Relaxed structures: ZnSiAs2

In ZnSiAs2, every As atom was replaced by P or Bi. Each began in the structure of ZnSiAs2, and the atoms and the lattice relaxed within its symmetry.

ZnSiBi2 (I-42d), relaxed in PBEsol (VASP):
{"group": "I-42d", "cell": {"a": 6.255, "c": 12.334}, "sites": [["Bi", "8d", 0.2491, 0.25, 0.625], ["Si", "4b", 0, 0, 0.5], ["Zn", "4a", 0, 0, 0]]}

ZnSiP2 (I-42d), held on the lattice of ZnSiAs2, relaxed in PBEsol (VASP):
{"group": "I-42d", "cell": {"a": 5.594, "c": 10.931}, "sites": [["P", "8d", 0.2308, 0.25, 0.625], ["Si", "4b", 0, 0, 0.5], ["Zn", "4a", 0, 0, 0]]}
